Relaxed structures from a DFT study of W on B's site in BN (P63/mmc)

They can include metastable forms and reference structures, such as a clean host or a free molecule. Learned potentials proposed many of the starting structures, and made any amorphous part.

A periodic cell (B99N100W, charge +2, atomic moments summing to 0.9 μB), relaxed in r2SCAN+rVV10:
200
Lattice="12.5026 0 0 6.2513 10.8276 0 0 0 13.0573" pbc="T T T"
N 8.72 0.718 1.543
N 16.233 9.361 1.54
B 14.985 10.097 1.545
N 3.771 0.717 1.567
N 6.247 0.721 1.584
B 2.561 1.45 1.632
B 5.015 1.449 1.574
B 7.479 1.448 1.571
B 9.932 1.45 1.583
N 2.498 2.888 1.615
N 4.999 2.889 1.595
N 7.494 2.889 1.603
N 9.996 2.893 1.641
B 3.76 3.617 1.586
B 6.246 3.613 1.607
B 8.73 3.62 1.607
B 13.786 3.661 1.633
N 3.749 5.053 1.592
N 6.246 5.052 1.624
N 8.744 5.055 1.609
N 11.235 5.088 1.574
N 13.757 5.075 1.564
B 5 5.771 1.605
B 7.492 5.771 1.613
B 9.982 5.791 1.577
B 12.498 5.796 1.572
B 15.012 5.787 1.569
N 4.997 7.214 1.6
N 7.498 7.213 1.609
N 10.001 7.219 1.582
N 12.5 7.225 1.587
N 14.998 7.218 1.578
B 6.248 7.919 1.606
B 8.755 7.917 1.578
B 11.25 7.941 1.583
B 13.75 7.941 1.578
B 16.245 7.921 1.567
N 6.252 9.379 1.639
N 8.772 9.354 1.576
N 11.255 9.382 1.59
N 13.746 9.382 1.579
B 17.472 10.046 1.581
B 10.017 10.094 1.575
B 12.501 10.105 1.581
N 11.151 0.666 1.667
B 11.203 3.68 1.664
B 7.537 10.031 1.661
N 1.366 0.643 1.863
N 12.49 3.03 1.869
W 12.448 1.414 2.781
B 6.252 0.72 4.91
B 8.737 0.717 4.947
N 5.003 1.444 4.926
N 7.501 1.444 4.914
B 5.006 2.888 4.931
B 7.498 2.888 4.927
N 3.751 3.61 4.949
N 6.252 3.61 4.91
N 8.752 3.61 4.946
B 3.753 5.057 4.931
B 6.252 5.054 4.915
B 8.751 5.058 4.936
N 5.002 5.775 4.909
N 7.502 5.775 4.914
N 10.002 5.777 4.932
N 12.503 5.777 4.944
N 15.004 5.777 4.926
B 5 7.216 4.926
B 7.505 7.215 4.935
B 10.006 7.221 4.921
B 12.504 7.224 4.911
B 15.002 7.221 4.91
N 6.252 7.94 4.945
N 8.754 7.94 4.93
N 11.253 7.941 4.901
N 13.754 7.941 4.894
N 16.253 7.94 4.913
B 11.258 9.382 4.911
B 13.75 9.383 4.9
B 16.241 9.373 4.947
N 10.004 10.106 4.943
N 12.504 10.106 4.894
N 15.004 10.106 4.918
B 3.769 0.717 4.975
N 2.507 1.445 5.033
N 9.999 1.446 4.997
N 12.505 1.445 4.955
B 2.515 2.896 5.022
B 9.989 2.897 5.011
N 11.25 3.615 5.032
N 13.757 3.615 5.035
B 11.25 5.072 4.978
B 13.757 5.071 4.976
B 6.253 9.368 5.01
B 8.767 9.373 4.976
N 7.505 10.102 5.03
N 17.504 10.102 4.997
B 1.297 0.697 5.088
B 11.211 0.698 5.054
B 12.505 2.941 5.088
N 1.25 0.722 8.179
N 3.751 0.722 8.184
N 6.252 0.722 8.171
N 8.752 0.722 8.173
N 11.253 0.722 8.173
B 2.504 1.444 8.194
B 5.003 1.444 8.182
B 7.501 1.444 8.177
B 9.999 1.444 8.186
B 12.503 1.444 8.195
N 2.501 2.888 8.189
N 5.002 2.887 8.177
N 7.502 2.887 8.174
N 10.002 2.887 8.183
N 12.503 2.887 8.179
B 3.753 3.61 8.187
B 6.252 3.61 8.177
B 8.75 3.61 8.184
B 11.251 3.611 8.192
B 13.755 3.611 8.194
N 3.751 5.053 8.176
N 6.252 5.053 8.171
N 8.752 5.053 8.178
N 11.253 5.053 8.184
N 13.753 5.053 8.183
B 5.002 5.774 8.176
B 7.501 5.774 8.178
B 10.001 5.775 8.184
B 12.503 5.776 8.184
B 15.005 5.775 8.181
N 5.001 7.218 8.172
N 7.502 7.218 8.176
N 10.002 7.218 8.176
N 12.503 7.218 8.17
N 15.004 7.218 8.169
B 6.252 7.938 8.182
B 8.752 7.939 8.183
B 11.253 7.94 8.175
B 13.753 7.94 8.171
B 16.253 7.939 8.175
N 6.252 9.384 8.182
N 8.752 9.384 8.183
N 11.253 9.384 8.171
N 13.753 9.384 8.165
N 16.254 9.384 8.172
B 7.503 10.103 8.191
B 10.004 10.105 8.184
B 12.503 10.106 8.171
B 15.002 10.105 8.175
B 17.503 10.103 8.185
B 1.25 0.721 11.449
B 3.752 0.72 11.43
B 6.252 0.72 11.414
B 8.751 0.72 11.421
B 11.253 0.721 11.445
N 5.001 1.442 11.426
N 7.502 1.442 11.422
N 10.002 1.442 11.446
B 2.502 2.887 11.44
B 5.002 2.886 11.422
B 7.501 2.886 11.421
B 10.001 2.887 11.437
B 12.503 2.886 11.449
N 3.751 3.608 11.433
N 6.251 3.608 11.425
N 8.752 3.608 11.435
B 3.751 5.052 11.421
B 6.251 5.051 11.421
B 8.752 5.052 11.426
B 11.252 5.053 11.432
B 13.753 5.053 11.429
N 5.001 5.773 11.424
N 7.502 5.773 11.428
N 10.002 5.773 11.43
N 12.503 5.773 11.43
N 15.003 5.773 11.424
B 5.001 7.216 11.42
B 7.502 7.216 11.425
B 10.003 7.217 11.42
B 12.503 7.218 11.414
B 15.003 7.217 11.412
N 6.251 7.939 11.434
N 8.752 7.939 11.429
N 11.252 7.939 11.42
N 13.753 7.939 11.414
N 16.253 7.939 11.419
B 6.252 9.382 11.436
B 8.753 9.382 11.431
B 11.253 9.382 11.415
B 13.752 9.382 11.409
B 16.253 9.382 11.42
N 10.002 10.104 11.432
N 12.503 10.104 11.416
N 15.003 10.104 11.419
N 17.504 10.104 11.445
N 2.501 1.442 11.454
N 12.503 1.442 11.457
N 11.252 3.608 11.454
N 13.753 3.608 11.454
N 7.502 10.104 11.453

A periodic cell (B47N48W, charge +2, net moment 1 μB), relaxed in HSE06:
96
Lattice="3.7508 -6.4965 6.5286 -7.5016 0 6.5286 -5.001 -8.662 0" pbc="T T T"
N -3.75 -3.589 1.533
B -2.496 -2.891 1.527
N -2.519 -1.46 1.511
B -3.709 -9.466 1.643
N -6.361 -7.997 1.627
B -2.429 -7.215 1.613
N -2.5 -5.776 1.597
B -1.238 -5.053 1.579
B -3.716 -5.002 1.604
N -1.25 -3.613 1.568
B 0.005 -2.908 1.594
N 0.003 -1.451 1.618
B -1.278 -0.78 1.554
N -3.627 -8.024 1.813
N -5.016 -5.626 1.82
W -5.042 -7.245 2.702
B -3.748 -12.274 4.897
N -2.498 -11.552 4.905
N -5.001 -11.549 4.91
B -7.515 -10.111 4.908
B -5 -10.118 4.949
B -2.485 -10.118 4.924
N -8.753 -9.383 4.886
N -6.252 -9.387 4.935
N -1.246 -9.386 4.897
B -8.768 -7.944 4.902
B -1.232 -7.947 4.911
N -7.505 -7.217 4.933
N -4.999 -7.218 4.853
N 0.003 -7.218 4.876
B -7.512 -5.767 4.944
B 0.003 -5.775 4.885
N -1.252 -5.052 4.902
N 1.249 -5.052 4.883
B -6.256 -3.591 4.919
B -3.752 -3.594 4.925
B -1.251 -3.609 4.905
N -5.002 -2.884 4.9
N -2.501 -2.885 4.9
B -5.008 -1.439 4.882
N -3.746 -9.388 4.961
B -6.293 -7.964 4.976
B -3.704 -7.965 5.001
N -2.494 -7.219 4.955
B -2.49 -5.769 4.952
B -5 -5.722 5.003
N -6.252 -5.047 4.96
N -3.749 -5.048 4.963
B -3.826 -13.704 8.094
N -6.258 -12.27 8.136
B -7.505 -11.553 8.14
B -5.024 -11.536 8.139
N -9.976 -10.143 8.107
N -7.496 -10.111 8.133
N -5.007 -10.099 8.134
N -2.522 -10.064 8.097
B -8.733 -9.4 8.115
B -6.253 -9.382 8.134
B -3.774 -9.356 8.113
B -1.258 -9.363 8.081
N -8.722 -7.949 8.097
N -6.245 -7.94 8.118
N -3.762 -7.925 8.111
N -1.26 -7.933 8.087
B -7.481 -7.217 8.114
B -5.006 -7.209 8.138
B -2.51 -7.211 8.114
B -0.017 -7.22 8.057
N -7.5 -5.777 8.123
N -5.007 -5.773 8.135
N -2.513 -5.776 8.128
N -0.037 -5.775 8.066
B -6.252 -5.055 8.139
B -3.756 -5.057 8.144
B -1.279 -5.047 8.111
N -6.25 -3.616 8.138
N -3.746 -3.622 8.139
B -4.988 -2.918 8.126
N -3.76 -12.261 8.156
B -2.555 -11.472 8.173
B -7.507 -14.436 11.401
N -8.753 -13.715 11.405
N -6.254 -13.715 11.419
B -8.748 -12.276 11.409
B -6.253 -12.271 11.416
N -7.499 -11.551 11.413
N -4.999 -11.549 11.428
B -7.494 -10.109 11.405
B -5.001 -10.102 11.41
N -6.248 -9.384 11.393
N -3.751 -9.381 11.413
B -6.247 -7.941 11.392
B -3.753 -7.936 11.397
N -5.001 -7.216 11.394
N -2.502 -7.216 11.404
B -5.001 -5.774 11.399

A periodic cell (B47N48W, charge +1, net moment 2 μB), relaxed in HSE06:
96
Lattice="3.7508 -6.4965 6.5286 -7.5016 0 6.5286 -5.001 -8.662 0" pbc="T T T"
N -3.629 -8.011 1.499
B -3.713 -9.432 1.641
B -2.439 -7.227 1.647
N -2.497 -5.776 1.649
N 0.002 -1.447 1.64
B -1.243 -5.052 1.677
B -3.732 -5.009 1.662
N -1.248 -3.611 1.702
B 0.002 -2.894 1.67
B -1.279 -0.76 1.655
N -3.746 -3.588 1.767
B -2.499 -2.888 1.757
N -2.517 -1.459 1.761
B -3.763 -12.264 4.823
N -2.504 -11.545 4.807
N 1.244 -5.051 4.81
N -5.002 -11.549 4.882
B -7.497 -10.108 4.923
B -5.002 -10.103 4.9
B -2.505 -10.093 4.867
N -8.75 -9.385 4.905
N -6.25 -9.384 4.916
N -3.751 -9.382 4.895
N -1.251 -9.383 4.892
B -8.738 -7.945 4.872
B -6.246 -7.94 4.911
B -3.753 -7.937 4.913
B -1.255 -7.938 4.91
N -7.499 -7.219 4.894
N -5 -7.218 4.919
N -2.501 -7.218 4.92
N -0.001 -7.218 4.896
B -7.497 -5.776 4.892
B -5.001 -5.777 4.921
B -2.504 -5.776 4.926
B -0.013 -5.778 4.875
N -6.251 -5.053 4.91
N -3.751 -5.054 4.932
N -1.252 -5.053 4.912
B -6.249 -3.613 4.905
B -3.748 -3.613 4.933
B -1.253 -3.61 4.912
N -4.999 -2.889 4.921
N -2.499 -2.888 4.935
B -4.99 -1.454 4.886
W -1.239 -13.719 6.981
N -2.62 -14.501 8.015
N -1.254 -12.135 8.018
N -3.757 -12.268 8.147
B -3.809 -13.718 8.161
N -6.254 -12.272 8.18
B -7.498 -11.552 8.18
B -5.008 -11.544 8.173
B -2.527 -11.496 8.166
N -9.976 -10.138 8.235
N -7.492 -10.112 8.19
N -5.002 -10.103 8.185
B -8.733 -9.394 8.219
B -6.247 -9.384 8.184
B -3.764 -9.364 8.213
N -8.711 -7.948 8.241
N -6.238 -7.942 8.189
N -3.756 -7.928 8.195
N -1.258 -7.936 8.247
B -7.476 -7.219 8.21
B -5 -7.213 8.178
B -2.506 -7.217 8.207
N -7.498 -5.776 8.195
N -5.006 -5.772 8.18
N -2.514 -5.776 8.198
N -0.038 -5.776 8.245
B -6.254 -5.052 8.181
B -3.756 -5.058 8.171
B -1.273 -5.051 8.206
N -6.249 -3.612 8.188
N -3.743 -3.621 8.189
B -4.989 -2.908 8.201
N -2.518 -10.072 8.254
B -1.255 -9.372 8.265
B -0.013 -7.221 8.26
B -7.464 -14.459 11.289
N -8.751 -13.715 11.316
N -6.245 -13.714 11.34
B -6.24 -12.265 11.347
B -8.753 -12.229 11.284
N -7.498 -11.545 11.335
N -5.002 -7.223 11.34
N -2.498 -7.225 11.349
B -5.038 -5.795 11.287
N -5 -11.549 11.397
B -7.502 -10.095 11.393
B -5.002 -10.106 11.407
N -6.252 -9.383 11.413
N -3.751 -9.385 11.408
B -3.751 -7.953 11.356
B -6.261 -7.945 11.396

A periodic cell (B47N48W, net moment 1 μB), relaxed in HSE06:
96
Lattice="3.7508 -6.4965 6.5286 -7.5016 0 6.5286 -5.001 -8.662 0" pbc="T T T"
N -3.628 -8.038 1.39
B -3.712 -9.441 1.591
B -2.461 -7.239 1.584
N -2.511 -5.78 1.602
B -3.753 -5.011 1.596
N 0.001 -1.453 1.617
B -1.276 -0.741 1.636
B -1.256 -5.058 1.667
N -3.75 -3.587 1.749
N -1.254 -3.615 1.699
B -0.002 -2.894 1.668
B -2.502 -2.886 1.752
N -2.515 -1.456 1.766
N -2.507 -11.545 4.802
B -3.766 -12.272 4.852
N -5.009 -11.546 4.879
B -7.502 -10.107 4.911
B -5.005 -10.104 4.888
B -2.505 -10.1 4.86
N -8.753 -9.385 4.894
N -6.254 -9.384 4.905
N -3.754 -9.382 4.889
N -1.251 -9.384 4.891
B -8.741 -7.943 4.855
B -6.249 -7.941 4.895
B -3.752 -7.939 4.902
B -1.25 -7.937 4.922
N -7.499 -7.219 4.883
N -5.001 -7.22 4.905
N -2.502 -7.219 4.917
N -0.001 -7.218 4.947
B -7.498 -5.777 4.878
B -5.001 -5.779 4.906
B -2.503 -5.776 4.92
B -0.003 -5.771 4.93
N -6.25 -5.057 4.898
N -3.753 -5.055 4.919
N -1.256 -5.052 4.92
N 1.236 -5.042 4.912
B -6.251 -3.615 4.895
B -3.753 -3.613 4.922
B -1.256 -3.61 4.911
N -5.003 -2.89 4.913
N -2.505 -2.887 4.927
B -4.999 -1.45 4.878
W -1.235 -13.707 6.85
N -1.276 -12.111 7.901
N -2.603 -14.492 8.004
B -3.788 -13.723 8.14
N -3.758 -12.262 8.12
B -2.531 -11.484 8.114
N -6.253 -12.27 8.178
B -7.498 -11.554 8.181
B -5.004 -11.543 8.168
N -9.973 -10.145 8.229
N -7.491 -10.112 8.192
N -5.005 -10.099 8.192
B -8.735 -9.397 8.212
B -6.249 -9.38 8.195
B -3.767 -9.357 8.226
N -8.722 -7.95 8.223
N -6.244 -7.938 8.206
N -3.758 -7.923 8.213
B -7.487 -7.22 8.217
B -5.003 -7.209 8.2
B -2.505 -7.213 8.22
N -7.505 -5.777 8.202
N -5.009 -5.772 8.183
N -2.511 -5.774 8.198
N -0.031 -5.772 8.25
B -6.257 -5.054 8.197
B -3.757 -5.06 8.182
B -1.267 -5.051 8.208
N -6.252 -3.615 8.194
N -3.743 -3.623 8.187
B -4.99 -2.913 8.207
N -2.523 -10.06 8.254
B -1.257 -9.366 8.263
N -1.258 -7.93 8.255
B -0.008 -7.216 8.266
N -8.74 -13.708 11.209
B -7.473 -14.449 11.264
N -6.239 -13.711 11.309
B -6.24 -12.265 11.321
B -8.748 -12.24 11.259
N -7.492 -11.541 11.306
N -2.5 -7.226 11.346
N -4.998 -11.551 11.386
B -7.5 -10.096 11.389
B -5.001 -10.107 11.411
N -6.25 -9.386 11.429
N -3.75 -9.392 11.411
B -3.759 -7.953 11.392
N -4.999 -7.237 11.447
B -6.249 -7.941 11.457
B -4.999 -5.773 11.547

A periodic cell (B47N48W, charge -2, net moment 1 μB), relaxed in HSE06:
96
Lattice="3.7508 -6.4965 6.5286 -7.5016 0 6.5286 -5.001 -8.662 0" pbc="T T T"
N -3.661 -7.995 1.558
B -2.483 -7.241 1.65
N -2.497 -5.774 1.625
B -3.759 -5.023 1.629
N 0.002 -1.452 1.629
B -1.276 -0.729 1.64
B -3.721 -9.391 1.655
B -1.256 -5.057 1.663
N -1.25 -3.611 1.696
B 0 -2.883 1.664
N -3.748 -3.585 1.785
B -2.503 -2.885 1.766
N -2.518 -1.457 1.781
B -3.767 -12.262 4.819
N -2.529 -11.533 4.819
N 1.22 -5.038 4.816
N -5.019 -11.538 4.854
B -7.509 -10.1 4.915
B -5.008 -10.098 4.878
B -2.509 -10.111 4.866
N -8.753 -9.382 4.915
N -6.257 -9.378 4.906
N -3.759 -9.377 4.884
N -1.251 -9.385 4.905
B -8.751 -7.93 4.874
B -6.248 -7.936 4.889
B -3.751 -7.939 4.893
B -1.244 -7.945 4.912
N -7.491 -7.215 4.882
N -4.998 -7.217 4.911
N -2.499 -7.219 4.915
N 0 -7.218 4.907
B -7.494 -5.775 4.87
B -4.997 -5.779 4.901
B -2.501 -5.777 4.91
B 0 -5.766 4.871
N -6.243 -5.057 4.897
N -3.75 -5.055 4.92
N -1.26 -5.049 4.894
B -6.247 -3.616 4.89
B -3.752 -3.612 4.92
B -1.258 -3.605 4.89
N -4.998 -2.897 4.913
N -2.507 -2.884 4.925
B -5.009 -1.448 4.895
W -1.233 -13.729 6.722
N -2.601 -14.503 7.985
N -1.246 -12.139 7.954
B -3.769 -13.737 8.12
N -3.752 -12.269 8.102
B -2.492 -11.518 8.114
N -6.252 -12.273 8.181
B -7.497 -11.555 8.196
B -4.993 -11.555 8.159
N -7.49 -10.112 8.197
N -5 -10.105 8.183
B -8.74 -9.392 8.234
B -6.246 -9.387 8.191
B -3.756 -9.371 8.222
N -6.242 -7.942 8.191
N -3.757 -7.931 8.209
B -7.489 -7.221 8.213
B -5.001 -7.212 8.194
B -2.506 -7.213 8.229
N -7.499 -5.777 8.19
N -5.005 -5.774 8.175
N -2.51 -5.775 8.195
B -6.253 -5.052 8.192
B -3.754 -5.056 8.197
B -1.262 -5.055 8.22
N -6.248 -3.614 8.19
N -3.744 -3.618 8.185
B -4.991 -2.9 8.219
N -9.978 -10.132 8.252
N -2.516 -10.076 8.261
B -1.255 -9.374 8.28
N -8.719 -7.948 8.252
N -1.262 -7.933 8.265
B -0.01 -7.218 8.276
N -0.03 -5.777 8.252
N -8.749 -13.719 11.112
N -6.222 -13.701 11.361
B -6.239 -12.265 11.358
N -7.479 -11.538 11.366
N -4.985 -11.547 11.374
B -7.495 -10.116 11.404
B -4.997 -10.108 11.392
N -6.246 -9.388 11.405
N -3.745 -9.399 11.393
B -3.75 -7.954 11.375
B -6.241 -7.943 11.409
N -2.498 -7.25 11.377
N -5 -7.245 11.376
B -7.502 -14.435 11.481
B -8.759 -12.283 11.489
B -4.997 -5.764 11.486

A periodic cell (B47N48W, charge +2, net moment 1 μB), relaxed in DD-RSH-CAM:
96
Lattice="3.7508 -6.4965 6.5286 -7.5016 0 6.5286 -5.001 -8.662 0" pbc="T T T"
N -3.749 -3.588 1.541
B -2.497 -2.891 1.537
N -2.519 -1.461 1.52
B -3.703 -9.472 1.644
N -6.364 -7.998 1.621
B -2.423 -7.218 1.617
N -2.502 -5.778 1.602
B -1.24 -5.052 1.585
B -3.716 -4.999 1.604
N -1.25 -3.613 1.575
B 0.004 -2.907 1.599
N 0.004 -1.449 1.62
B -1.28 -0.782 1.555
N -3.62 -8.03 1.812
N -5.019 -5.621 1.808
W -5.04 -7.241 2.671
N -4.999 -7.218 4.809
B -3.747 -12.275 4.9
N -2.498 -11.552 4.907
N -5.001 -11.549 4.913
B -7.515 -10.112 4.911
B -5 -10.119 4.943
B -2.485 -10.117 4.923
N -8.753 -9.383 4.894
N -6.253 -9.386 4.93
N -1.246 -9.386 4.902
B -8.768 -7.945 4.905
B -1.232 -7.947 4.914
N -7.505 -7.218 4.928
N -2.495 -7.218 4.948
N 0.003 -7.219 4.885
B -7.513 -5.767 4.938
B -2.489 -5.768 4.947
B 0.004 -5.776 4.892
N -1.251 -5.052 4.908
N 1.25 -5.052 4.89
N -6.253 -5.048 4.948
B -6.256 -3.591 4.918
B -3.752 -3.593 4.925
B -1.251 -3.608 4.91
N -5.002 -2.884 4.904
N -2.502 -2.885 4.906
B -5.007 -1.439 4.889
N -3.747 -9.388 4.951
B -6.294 -7.964 4.962
B -3.703 -7.966 4.98
B -5.001 -5.72 4.98
N -3.749 -5.048 4.953
B -3.831 -13.706 8.095
N -6.257 -12.27 8.135
B -7.503 -11.554 8.137
B -5.023 -11.536 8.141
N -9.972 -10.148 8.112
N -7.495 -10.111 8.132
N -5.008 -10.099 8.132
N -2.526 -10.059 8.098
B -8.731 -9.4 8.118
B -6.254 -9.382 8.132
B -3.776 -9.353 8.112
B -1.258 -9.362 8.086
N -8.717 -7.949 8.101
N -6.243 -7.939 8.114
N -3.761 -7.922 8.106
N -1.26 -7.933 8.089
B -7.477 -7.216 8.115
B -5.005 -7.208 8.133
B -2.509 -7.21 8.111
B -0.018 -7.219 8.065
N -7.502 -5.776 8.123
N -5.009 -5.772 8.127
N -2.515 -5.775 8.123
N -0.04 -5.775 8.071
B -6.254 -5.055 8.136
B -3.757 -5.058 8.137
B -1.281 -5.048 8.111
N -6.252 -3.616 8.136
N -3.744 -3.623 8.135
B -4.987 -2.922 8.125
N -3.759 -12.262 8.157
B -2.558 -11.465 8.171
B -7.507 -14.437 11.405
N -8.752 -13.715 11.407
N -6.254 -13.716 11.425
B -8.748 -12.276 11.412
B -6.254 -12.272 11.421
N -7.5 -11.551 11.419
N -5 -11.549 11.432
B -7.495 -10.109 11.413
B -5.001 -10.102 11.417
N -6.249 -9.385 11.404
N -3.751 -9.381 11.419
B -6.247 -7.941 11.402
B -3.753 -7.936 11.405
N -5.001 -7.217 11.403
N -2.501 -7.217 11.412
B -5 -5.774 11.405

A periodic cell (B47N48W, charge +1, net moment 2 μB), relaxed in DD-RSH-CAM:
96
Lattice="3.7508 -6.4965 6.5286 -7.5016 0 6.5286 -5.001 -8.662 0" pbc="T T T"
N -3.617 -8.018 1.524
N -2.495 -5.775 1.647
N 0.002 -1.448 1.641
B -3.709 -9.437 1.65
B -2.433 -7.228 1.654
B -1.241 -5.053 1.672
B -3.73 -5.004 1.667
N -1.248 -3.611 1.693
B -2.499 -2.888 1.744
B 0.003 -2.895 1.668
B -1.283 -0.764 1.662
N -3.746 -3.583 1.755
N -2.521 -1.461 1.751
B -3.762 -12.265 4.826
N -2.503 -11.546 4.814
N 1.246 -5.052 4.817
N -5.001 -11.549 4.878
B -7.497 -10.108 4.912
B -5.002 -10.103 4.894
B -2.505 -10.092 4.863
N -8.75 -9.385 4.895
N -6.25 -9.384 4.908
N -3.751 -9.382 4.89
N -1.251 -9.383 4.882
B -8.737 -7.945 4.868
B -6.246 -7.94 4.906
B -3.753 -7.937 4.907
B -1.255 -7.938 4.897
N -7.499 -7.219 4.889
N -5 -7.218 4.918
N -2.501 -7.218 4.911
N -0.001 -7.218 4.885
B -7.497 -5.776 4.887
B -5 -5.777 4.915
B -2.504 -5.776 4.916
B -0.014 -5.778 4.869
N -6.251 -5.053 4.904
N -3.751 -5.054 4.923
N -1.252 -5.054 4.903
B -6.249 -3.613 4.896
B -3.748 -3.613 4.921
B -1.253 -3.61 4.903
N -4.999 -2.889 4.909
N -2.499 -2.888 4.922
B -4.989 -1.454 4.878
W -1.242 -13.717 7.028
N -2.629 -14.507 8.042
N -1.254 -12.124 8.044
B -3.813 -13.718 8.173
N -6.255 -12.271 8.185
N -3.759 -12.267 8.153
B -7.498 -11.553 8.184
B -5.009 -11.543 8.176
B -2.528 -11.492 8.176
N -9.972 -10.14 8.234
N -7.489 -10.113 8.191
N -5.003 -10.102 8.186
N -2.519 -10.069 8.25
B -8.729 -9.396 8.218
B -6.246 -9.383 8.185
B -3.765 -9.364 8.212
N -8.707 -7.95 8.236
N -6.238 -7.941 8.19
N -3.757 -7.929 8.199
N -1.262 -7.934 8.242
B -7.475 -7.219 8.208
B -5 -7.213 8.183
B -2.509 -7.215 8.209
N -7.496 -5.776 8.194
N -5.004 -5.773 8.188
N -2.514 -5.775 8.205
N -0.041 -5.777 8.245
B -6.252 -5.053 8.184
B -3.756 -5.057 8.179
B -1.274 -5.05 8.21
N -6.248 -3.614 8.19
N -3.744 -3.621 8.196
B -4.989 -2.909 8.204
B -1.257 -9.368 8.259
B -0.017 -7.221 8.255
B -7.463 -14.46 11.296
N -6.246 -13.715 11.346
B -6.241 -12.266 11.349
B -8.753 -12.227 11.293
N -7.499 -11.546 11.34
N -5.003 -7.222 11.345
B -5.04 -5.796 11.295
N -8.752 -13.715 11.352
N -5 -11.549 11.393
B -7.503 -10.094 11.386
B -5.001 -10.106 11.399
N -6.252 -9.383 11.402
N -3.751 -9.384 11.402
B -3.751 -7.953 11.357
B -6.262 -7.946 11.389
N -2.498 -7.223 11.353

A periodic cell (B47N48W, net moment 1 μB), relaxed in DD-RSH-CAM:
96
Lattice="3.7508 -6.4965 6.5286 -7.5016 0 6.5286 -5.001 -8.662 0" pbc="T T T"
N -3.62 -8.041 1.412
B -3.708 -9.441 1.599
B -2.457 -7.239 1.589
N -2.509 -5.778 1.601
B -3.754 -5.009 1.601
N 0.002 -1.453 1.621
B -1.28 -0.744 1.647
B -1.255 -5.058 1.66
N -3.75 -3.584 1.737
N -1.253 -3.614 1.689
B -2.503 -2.886 1.739
B -0.001 -2.894 1.664
N -2.519 -1.459 1.756
N -2.506 -11.545 4.808
B -3.766 -12.271 4.855
N -5.008 -11.546 4.879
B -7.501 -10.107 4.901
B -5.005 -10.104 4.885
B -2.505 -10.098 4.857
N -8.753 -9.385 4.884
N -6.253 -9.384 4.899
N -3.754 -9.382 4.885
N -1.252 -9.383 4.882
B -8.741 -7.944 4.851
B -6.249 -7.941 4.891
B -3.753 -7.939 4.899
B -1.251 -7.937 4.911
N -7.499 -7.219 4.879
N -5.001 -7.22 4.905
N -2.502 -7.219 4.911
N -0.001 -7.218 4.935
B -7.498 -5.777 4.874
B -5 -5.779 4.903
B -2.503 -5.776 4.914
B -0.003 -5.772 4.924
N -6.25 -5.057 4.893
N -3.752 -5.054 4.913
N -1.255 -5.052 4.915
N 1.236 -5.042 4.913
B -6.251 -3.615 4.887
B -3.752 -3.613 4.912
B -1.256 -3.61 4.905
N -5.002 -2.89 4.902
N -2.504 -2.887 4.916
B -4.998 -1.451 4.87
W -1.241 -13.712 6.891
N -1.277 -12.106 7.928
N -2.611 -14.496 8.041
N -3.759 -12.263 8.13
B -2.531 -11.481 8.124
B -3.792 -13.725 8.156
N -6.253 -12.27 8.184
B -7.497 -11.554 8.187
B -5.004 -11.543 8.171
N -9.97 -10.148 8.226
N -7.489 -10.114 8.192
N -5.005 -10.099 8.191
N -2.525 -10.057 8.247
B -8.732 -9.398 8.21
B -6.248 -9.38 8.194
B -3.768 -9.356 8.223
N -8.718 -7.952 8.217
N -6.244 -7.937 8.203
N -3.759 -7.922 8.213
N -1.26 -7.929 8.248
B -7.486 -7.22 8.211
B -5.003 -7.209 8.201
B -2.507 -7.212 8.221
N -7.502 -5.777 8.197
N -5.008 -5.772 8.188
N -2.513 -5.773 8.207
N -0.036 -5.773 8.25
B -6.256 -5.054 8.196
B -3.757 -5.059 8.191
B -1.269 -5.051 8.213
N -6.251 -3.615 8.194
N -3.743 -3.623 8.195
B -4.989 -2.913 8.209
B -1.258 -9.364 8.254
B -0.011 -7.216 8.261
N -8.739 -13.707 11.25
B -7.471 -14.45 11.272
N -6.24 -13.712 11.316
B -6.241 -12.266 11.325
B -8.748 -12.238 11.269
N -7.493 -11.541 11.312
N -2.5 -7.225 11.347
N -4.999 -11.551 11.383
B -7.5 -10.095 11.383
B -5.001 -10.108 11.403
N -6.25 -9.386 11.419
N -3.75 -9.391 11.405
B -3.759 -7.953 11.389
B -6.25 -7.941 11.447
N -4.998 -7.236 11.444
B -5.003 -5.776 11.544
